Relaxed structures: VIn15Se16

A second V atom was put on In sites at different distances from the first, in V-doped InSe. All runs used one cell of 32 atoms, in which the atoms and the lattice relaxed.

VIn15Se16 (P3m1), spin-polarized, relaxed in r2SCAN+D3(BJ):
{"group": "P3m1", "cell": {"a": 8.02, "c": 16.958}, "sites": [["In", "1a", 0, 0, 0.3143], ["In", "1c", "2/3", "1/3", 0.6681], ["In", "1c", "2/3", "1/3", 0.8325], ["In", "3d", 0.0025, 0.5012, 0.3362], ["In", "3d", 0.1669, 0.3339, 0.6682], ["In", "3d", 0.1673, 0.3346, 0.8323], ["In", "3d", 0.5024, 0.0049, 0.1723], ["Se", "1a", 0, 0, 0.5941], ["Se", "1a", 0, 0, 0.9062], ["Se", "1c", "2/3", "1/3", 0.094], ["Se", "1c", "2/3", "1/3", 0.4087], ["Se", "3d", 0, 0.5, 0.5932], ["Se", "3d", 0.1608, 0.3216, 0.4045], ["Se", "3d", 0.1641, 0.3282, 0.0969], ["Se", "3d", 0.5, 0, 0.9077], ["V", "1a", 0, 0, 0.1484]]}

VIn15Se16 (P3m1), spin-polarized, relaxed in rVV10:
{"group": "P3m1", "cell": {"a": 8.186, "c": 16.914}, "sites": [["In", "1a", 0, 0, 0.3105], ["In", "1c", "2/3", "1/3", 0.6667], ["In", "1c", "2/3", "1/3", 0.8346], ["In", "3d", 0.0038, 0.5019, 0.3392], ["In", "3d", 0.1671, 0.3342, 0.6666], ["In", "3d", 0.1676, 0.3351, 0.8339], ["In", "3d", 0.5025, 0.0049, 0.1719], ["Se", "1a", 0, 0, 0.5909], ["Se", "1a", 0, 0, 0.9091], ["Se", "1c", "2/3", "1/3", 0.0915], ["Se", "1c", "2/3", "1/3", 0.4123], ["Se", "3d", 0.0002, 0.5001, 0.9114], ["Se", "3d", 0.159, 0.318, 0.4073], ["Se", "3d", 0.1623, 0.3246, 0.0939], ["Se", "3d", 0.5001, 0.0002, 0.5898], ["V", "1a", 0, 0, 0.1432]]}

VIn15Se16 (P3m1), spin-polarized, relaxed in r2SCAN+D3(BJ)-ATM:
{"group": "P3m1", "cell": {"a": 8.029, "c": 17.033}, "sites": [["In", "1a", 0, 0, 0.3143], ["In", "1c", "2/3", "1/3", 0.6683], ["In", "1c", "2/3", "1/3", 0.8322], ["In", "3d", 0.0024, 0.5012, 0.3359], ["In", "3d", 0.1669, 0.3339, 0.6684], ["In", "3d", 0.1673, 0.3345, 0.832], ["In", "3d", 0.5025, 0.0049, 0.1725], ["Se", "1a", 0, 0, 0.5947], ["Se", "1a", 0, 0, 0.9056], ["Se", "1c", "2/3", "1/3", 0.0946], ["Se", "1c", "2/3", "1/3", 0.4081], ["Se", "3d", 0, 0.5, 0.5939], ["Se", "3d", 0.1609, 0.3218, 0.4039], ["Se", "3d", 0.164, 0.328, 0.0976], ["Se", "3d", 0.5, 0, 0.9069], ["V", "1a", 0, 0, 0.149]]}

VIn7Se8 (P-6m2), close pair, relaxed in r2SCAN+D3(BJ):
{"group": "P-6m2", "cell": {"a": 8.016, "c": 16.617}, "sites": [["In", "2i", "2/3", "1/3", 0.4158], ["In", "6n", 0.1658, 0.3317, 0.4163], ["In", "6n", 0.5069, 0.0139, 0.082], ["Se", "2g", 0, 0, 0.3389], ["Se", "2i", "2/3", "1/3", 0.168], ["Se", "6n", 0.0016, 0.5008, 0.3401], ["Se", "6n", 0.1524, 0.3048, 0.1384], ["V", "2g", 0, 0, 0.057]]}

VIn7Se8 (P-6m2), close pair, relaxed in rVV10:
{"group": "P-6m2", "cell": {"a": 8.178, "c": 16.587}, "sites": [["In", "2i", "2/3", "1/3", 0.4141], ["In", "6n", 0.1658, 0.3315, 0.4147], ["In", "6n", 0.5057, 0.0115, 0.0836], ["Se", "2g", 0, 0, 0.3353], ["Se", "2i", "2/3", "1/3", 0.17], ["Se", "6n", 0.002, 0.501, 0.3367], ["Se", "6n", 0.1511, 0.3022, 0.1416], ["V", "2g", 0, 0, 0.0584]]}

VIn7Se8 (P-6m2), close pair, relaxed in r2SCAN+D3(BJ)-ATM:
{"group": "P-6m2", "cell": {"a": 8.025, "c": 16.696}, "sites": [["In", "2i", "2/3", "1/3", 0.4161], ["In", "6n", 0.1659, 0.3318, 0.4166], ["In", "6n", 0.5071, 0.0142, 0.0817], ["Se", "2g", 0, 0, 0.3397], ["Se", "2i", "2/3", "1/3", 0.1675], ["Se", "6n", 0.0016, 0.5008, 0.3408], ["Se", "6n", 0.1525, 0.3049, 0.1376], ["V", "2g", 0, 0, 0.0568]]}

VIn7Se8 (Pm), middle pair, spin-polarized, relaxed in r2SCAN+D3(BJ):
{"group": "Pm", "cell": {"a": 6.919, "b": 4.006, "c": 16.874, "beta": 90.02}, "sites": [["In", "1a", 0.3265, 0, 0.177], ["In", "1a", 0.3408, 0, 0.3415], ["In", "1a", 0.6617, 0, 0.8333], ["In", "1a", 0.6627, 0, 0.6684], ["In", "1b", 0.1627, 0.5, 0.6684], ["In", "1b", 0.1634, 0.5, 0.8336], ["In", "1b", 0.8395, 0.5, 0.3167], ["Se", "1a", 0.3291, 0, 0.9097], ["Se", "1a", 0.3292, 0, 0.593], ["Se", "1a", 0.6741, 0, 0.101], ["Se", "1a", 0.6855, 0, 0.4016], ["Se", "1b", 0.1599, 0.5, 0.408], ["Se", "1b", 0.1669, 0.5, 0.0956], ["Se", "1b", 0.8287, 0.5, 0.9088], ["Se", "1b", 0.8288, 0.5, 0.5932], ["V", "1b", 0.8406, 0.5, 0.1502]]}

VIn7Se8 (Pm), middle pair, spin-polarized, relaxed in rVV10 (doubtful: it relaxed to a cell whose proportions differ from the given one's by over 8%):
{"group": "Pm", "cell": {"a": 7.158, "b": 4.144, "c": 16.118, "beta": 90.21}, "sites": [["In", "1a", 0.2973, 0, 0.1811], ["In", "1a", 0.3459, 0, 0.3552], ["In", "1a", 0.6665, 0, 0.6691], ["In", "1a", 0.6667, 0, 0.8457], ["In", "1b", 0.1559, 0.5, 0.6673], ["In", "1b", 0.1634, 0.5, 0.8435], ["In", "1b", 0.8434, 0.5, 0.2928], ["Se", "1a", 0.3298, 0, 0.5927], ["Se", "1a", 0.3323, 0, 0.9205], ["Se", "1a", 0.6717, 0, 0.1134], ["Se", "1a", 0.7038, 0, 0.3921], ["Se", "1b", 0.148, 0.5, 0.4099], ["Se", "1b", 0.1801, 0.5, 0.0868], ["Se", "1b", 0.8239, 0.5, 0.5882], ["Se", "1b", 0.8309, 0.5, 0.9285], ["V", "1b", 0.8406, 0.5, 0.1132]]}

VIn7Se8 (Pm), middle pair, spin-polarized, relaxed in r2SCAN+D3(BJ)-ATM:
{"group": "Pm", "cell": {"a": 6.932, "b": 4.01, "c": 16.941, "beta": 90.05}, "sites": [["In", "1a", 0.1646, 0, 0.3314], ["In", "1a", 0.1651, 0, 0.1666], ["In", "1a", 0.8373, 0, 0.6833], ["In", "1b", 0.3252, 0.5, 0.823], ["In", "1b", 0.339, 0.5, 0.6589], ["In", "1b", 0.6635, 0.5, 0.1669], ["In", "1b", 0.6645, 0.5, 0.3313], ["Se", "1a", 0.1578, 0, 0.593], ["Se", "1a", 0.1648, 0, 0.9038], ["Se", "1a", 0.8305, 0, 0.0918], ["Se", "1a", 0.831, 0, 0.4061], ["Se", "1b", 0.3307, 0.5, 0.0909], ["Se", "1b", 0.3313, 0.5, 0.4064], ["Se", "1b", 0.6732, 0.5, 0.8986], ["Se", "1b", 0.6829, 0.5, 0.5987], ["V", "1a", 0.8387, 0, 0.8493]]}

VIn7Se8 (Cm), far pair, spin-polarized, relaxed in r2SCAN+D3(BJ):
{"group": "Cm", "cell": {"a": 13.844, "b": 7.993, "c": 16.884, "beta": 90.0}, "sites": [["In", "2a", 0.1666, 0.5, 0.1675], ["In", "2a", 0.1666, 0, 0.3326], ["In", "2a", 0.167, 0.5, 0.3325], ["In", "2a", 0.167, 0, 0.1675], ["In", "2a", 0.3302, 0, 0.8108], ["In", "2a", 0.3303, 0.5, 0.6891], ["In", "4b", 0.0836, 0.2554, 0.668], ["In", "4b", 0.0836, 0.2447, 0.8319], ["In", "4b", 0.4175, 0.2505, 0.3324], ["In", "4b", 0.4175, 0.2494, 0.1677], ["Se", "2a", 0.1682, 0, 0.5939], ["Se", "2a", 0.1683, 0.5, 0.906], ["Se", "2a", 0.1724, 0.5, 0.5952], ["Se", "2a", 0.1724, 0, 0.9047], ["Se", "2a", 0.3338, 0, 0.0922], ["Se", "2a", 0.3338, 0.5, 0.4079], ["Se", "2a", 0.3339, 0.5, 0.0927], ["Se", "2a", 0.3339, 0, 0.4074], ["Se", "4b", 0.0838, 0.2498, 0.0916], ["Se", "4b", 0.0838, 0.2502, 0.4085], ["Se", "4b", 0.4123, 0.2528, 0.5982], ["Se", "4b", 0.4123, 0.2472, 0.9017], ["V", "2a", 0.3335, 0.5, 0.8549], ["V", "2a", 0.3335, 0, 0.645]]}

VIn7Se8 (Cm), far pair, spin-polarized, relaxed in rVV10:
{"group": "Cm", "cell": {"a": 14.123, "b": 8.158, "c": 16.806, "beta": 90.0}, "sites": [["In", "2a", 0.17, 0, 0.3065], ["In", "2a", 0.1701, 0.5, 0.1935], ["In", "2a", 0.3326, 0.5, 0.8345], ["In", "2a", 0.3327, 0, 0.6655], ["In", "2a", 0.3332, 0, 0.8343], ["In", "2a", 0.3333, 0.5, 0.6658], ["In", "4b", 0.082, 0.2509, 0.8342], ["In", "4b", 0.0821, 0.2491, 0.6658], ["In", "4b", 0.417, 0.2436, 0.3338], ["In", "4b", 0.417, 0.2564, 0.1663], ["Se", "2a", 0.1657, 0.5, 0.9118], ["Se", "2a", 0.1658, 0, 0.9109], ["Se", "2a", 0.1658, 0, 0.5882], ["Se", "2a", 0.1658, 0.5, 0.5891], ["Se", "2a", 0.326, 0, 0.4071], ["Se", "2a", 0.326, 0.5, 0.0929], ["Se", "2a", 0.331, 0, 0.0907], ["Se", "2a", 0.331, 0.5, 0.4093], ["Se", "4b", 0.0896, 0.248, 0.4043], ["Se", "4b", 0.0896, 0.252, 0.0957], ["Se", "4b", 0.4159, 0.2499, 0.5876], ["Se", "4b", 0.4159, 0.2501, 0.9124], ["V", "2a", 0.1665, 0, 0.1388], ["V", "2a", 0.1665, 0.5, 0.3611]]}

VIn7Se8 (Cm), far pair, spin-polarized, relaxed in r2SCAN+D3(BJ)-ATM:
{"group": "Cm", "cell": {"a": 13.863, "b": 8.004, "c": 16.95, "beta": 90.0}, "sites": [["In", "2a", 0.1666, 0.5, 0.8323], ["In", "2a", 0.1666, 0, 0.6677], ["In", "2a", 0.167, 0, 0.8323], ["In", "2a", 0.167, 0.5, 0.6677], ["In", "2a", 0.3303, 0, 0.1889], ["In", "2a", 0.3303, 0.5, 0.3111], ["In", "4b", 0.0836, 0.2553, 0.3318], ["In", "4b", 0.0836, 0.2447, 0.1682], ["In", "4b", 0.4175, 0.2495, 0.8321], ["In", "4b", 0.4175, 0.2505, 0.6679], ["Se", "2a", 0.1684, 0, 0.4055], ["Se", "2a", 0.1685, 0.5, 0.0945], ["Se", "2a", 0.1723, 0.5, 0.4043], ["Se", "2a", 0.1723, 0, 0.0957], ["Se", "2a", 0.3338, 0, 0.9073], ["Se", "2a", 0.3338, 0.5, 0.5927], ["Se", "2a", 0.3338, 0.5, 0.9068], ["Se", "2a", 0.3338, 0, 0.5932], ["Se", "4b", 0.0838, 0.2499, 0.9079], ["Se", "4b", 0.0838, 0.2501, 0.5922], ["Se", "4b", 0.4123, 0.2523, 0.4012], ["Se", "4b", 0.4123, 0.2477, 0.0988], ["V", "2a", 0.3334, 0, 0.3543], ["V", "2a", 0.3334, 0.5, 0.1457]]}
